Computed properties of K3AgZn2Se4 (Cm)

This crystal was modelled from K2ZnTe2 (Ibam) by replacing Te by Se, then replacing 25% of the K by Rb in an ordered pattern, then replacing Rb by Ag.

Structure relaxed by r2SCAN in a DFT program. Also run on that structure: the hybrid HSE06. Relaxed separately: PBEsol and r2SCAN+rVV10+SOC.

Computing times, on virtual CPUs of a shared AMD EPYC server
Method | k-points | One run
r2SCAN | 5×5×5 | 2.5 min on 1 CPU
PBEsol | 5×5×5 | 1.7 min on 1 CPU
r2SCAN+rVV10+SOC | 5×5×5 | 2 min on 4 CPUs
RS-DDH | 3×3×3 | 57 s on 2 CPUs
HSE06 | 3×3×3 | 66 s on 2 CPUs
One run is the wall time to compute the 10-atom cell from scratch, at fixed geometry with those k-points, plus any analysis of its bands, orbitals and charges, which differs between methods. One run of RS-DDH leaves out the run for its permittivity. Semilocal runs correct the energies, forces and stresses of HSE06 for a coarse k-mesh, and a single run's time leaves them out.

The HSE06 k-mesh is coarse, which can put its gap about 0.05 eV off.

Property | r2SCAN | HSE06 | PBEsol | r2SCAN+rVV10+SOC
Band gap (eV) | 1.85 | 2.34 | 1.35 | 1.81
Formation energy (eV/atom) | −0.965 | n/a | −0.777 | −0.947
Volume per atom (Å³) | 27.37 | n/a | 26.68 | 26.65
Mean static permittivity | 10.9 | n/a | 11.7 | n/a
Harmonic-mean electron mass (m_e) | 0.234 | 0.229 | 0.200 | n/a
Mean electronic permittivity | 4.92 | n/a | 5.68 | n/a

In r2SCAN the gap is nearly direct; the valence edge is mainly Se p.

At 0 K, r2SCAN finds no imaginary vibration at the zone centre, though PBEsol finds it unstable against strain.

data_K3AgZn2Se4
_symmetry_space_group_name_H-M 'Cm'
_symmetry_Int_Tables_number 8
_cell_length_a 13.954
_cell_length_b 6.438
_cell_length_c 6.96
_cell_angle_alpha 90
_cell_angle_beta 118.88
_cell_angle_gamma 90
loop_
_atom_site_label
_atom_site_fract_x
_atom_site_fract_y
_atom_site_fract_z
Ag1 0.8637 0 0.4926
K1 0.1448 0 0.4788
K2 0.6441 0 0.7975
K3 0.3472 0 0.2064
Zn1 0.4984 0.252 0.0064
Se1 0.6353 0 0.3029
Se2 0.3917 0 0.7269
Se3 0.8993 0 0.1295
Se4 0.0772 0 0.8527